Relaxed structures: CoPt2Ni2

One point defect at a time was put into CoPt2Ni2: Pt-on-Co antisite; Co-on-Ni antisite (next to 4 Co, 4 Ni and 4 Pt); Pt vacancy (next to 4 Co, 4 Ni and 4 Pt). The perfect cell has 25 atoms. Its lattice was held, and the atoms relaxed.

CoPt2Ni2 (I4mm), spin-polarized, relaxed in r2SCAN:
{"group": "I4mm", "cell": {"a": 2.662, "c": 17.937}, "sites": [["Co", "2a", 0, 0, 0.1945], ["Ni", "2a", 0, 0, 0.4007], ["Ni", "2a", 0, 0, 0.6053], ["Pt", "2a", 0, 0, 0.0018], ["Pt", "2a", 0, 0, 0.7977]]}

A neutral Pt-on-Co antisite in CoPt2Ni2 (I4mm), 25-atom cell, spin-polarized, relaxed in PBEsol:
{"group": "I4", "cell": {"a": 5.918, "c": 17.729}, "sites": [["Co", "8c", 0.0975, 0.2944, 0.1051], ["Ni", "2a", 0, 0, 0.1949], ["Ni", "2a", 0, 0, 0.3994], ["Ni", "8c", 0.0983, 0.2984, 0.8991], ["Ni", "8c", 0.104, 0.3128, 0.6962], ["Pt", "2a", 0, 0, 0.0025], ["Pt", "2a", 0, 0, 0.6093], ["Pt", "2a", 0, 0, 0.7958], ["Pt", "8c", 0.1007, 0.3024, 0.5006], ["Pt", "8c", 0.1009, 0.2995, 0.2985]]}

A neutral Pt-on-Co antisite in CoPt2Ni2 (I4mm), 25-atom cell, spin-polarized, relaxed in r2SCAN:
{"group": "I4", "cell": {"a": 5.952, "c": 17.937}, "sites": [["Co", "8c", 0.0972, 0.2935, 0.1049], ["Ni", "2a", 0, 0, 0.1958], ["Ni", "2a", 0, 0, 0.3989], ["Ni", "8c", 0.0978, 0.3, 0.8988], ["Ni", "8c", 0.1036, 0.3128, 0.6968], ["Pt", "2a", 0, 0, 0.0003], ["Pt", "2a", 0, 0, 0.6095], ["Pt", "2a", 0, 0, 0.7968], ["Pt", "8c", 0.0995, 0.2999, 0.299], ["Pt", "8c", 0.1011, 0.302, 0.5002]]}

A neutral Co-on-Ni antisite (next to 4 Co, 4 Ni and 4 Pt) in CoPt2Ni2 (I4mm), 25-atom cell, spin-polarized, relaxed in PBEsol:
{"group": "I4", "cell": {"a": 5.918, "c": 17.729}, "sites": [["Co", "2a", 0, 0, 0.4062], ["Co", "2a", 0, 0, 0.9928], ["Co", "8c", 0.0997, 0.298, 0.9059], ["Ni", "2a", 0, 0, 0.1998], ["Ni", "8c", 0.1007, 0.3004, 0.6998], ["Ni", "8c", 0.1009, 0.3007, 0.4939], ["Pt", "2a", 0, 0, 0.5974], ["Pt", "2a", 0, 0, 0.8027], ["Pt", "8c", 0.0999, 0.2999, 0.3034], ["Pt", "8c", 0.1, 0.2999, 0.0972]]}

A neutral Co-on-Ni antisite (next to 4 Co, 4 Ni and 4 Pt) in CoPt2Ni2 (I4mm), 25-atom cell, spin-polarized, relaxed in r2SCAN:
{"group": "I4", "cell": {"a": 5.952, "c": 17.937}, "sites": [["Co", "2a", 0, 0, 0.4066], ["Co", "2a", 0, 0, 0.9934], ["Co", "8c", 0.0984, 0.2914, 0.9066], ["Ni", "2a", 0, 0, 0.1994], ["Ni", "8c", 0.0949, 0.3007, 0.4936], ["Ni", "8c", 0.1018, 0.3016, 0.6994], ["Pt", "2a", 0, 0, 0.5971], ["Pt", "2a", 0, 0, 0.7999], ["Pt", "8c", 0.0994, 0.3002, 0.0976], ["Pt", "8c", 0.1001, 0.2997, 0.3037]]}

A neutral Pt vacancy (next to 4 Co, 4 Ni and 4 Pt) in CoPt2Ni2 (I4mm), 25-atom cell, spin-polarized, relaxed in PBEsol:
{"group": "I4", "cell": {"a": 5.918, "c": 17.729}, "sites": [["Co", "2a", 0, 0, 0.4051], ["Co", "8c", 0.099, 0.2947, 0.9041], ["Ni", "2a", 0, 0, 0.2005], ["Ni", "2a", 0, 0, 0.9935], ["Ni", "8c", 0.0985, 0.2952, 0.7017], ["Ni", "8c", 0.0986, 0.3004, 0.4929], ["Pt", "2a", 0, 0, 0.5986], ["Pt", "8c", 0.1007, 0.3001, 0.0979], ["Pt", "8c", 0.1082, 0.3052, 0.3032]]}

A neutral Pt vacancy (next to 4 Co, 4 Ni and 4 Pt) in CoPt2Ni2 (I4mm), 25-atom cell, spin-polarized, relaxed in r2SCAN:
{"group": "I4", "cell": {"a": 5.952, "c": 17.937}, "sites": [["Co", "2a", 0, 0, 0.4052], ["Co", "8c", 0.0956, 0.2873, 0.9037], ["Ni", "2a", 0, 0, 0.2003], ["Ni", "2a", 0, 0, 0.9947], ["Ni", "8c", 0.0978, 0.3004, 0.4926], ["Ni", "8c", 0.1, 0.2953, 0.7016], ["Pt", "2a", 0, 0, 0.6009], ["Pt", "8c", 0.1014, 0.3, 0.0977], ["Pt", "8c", 0.1059, 0.3049, 0.3033]]}
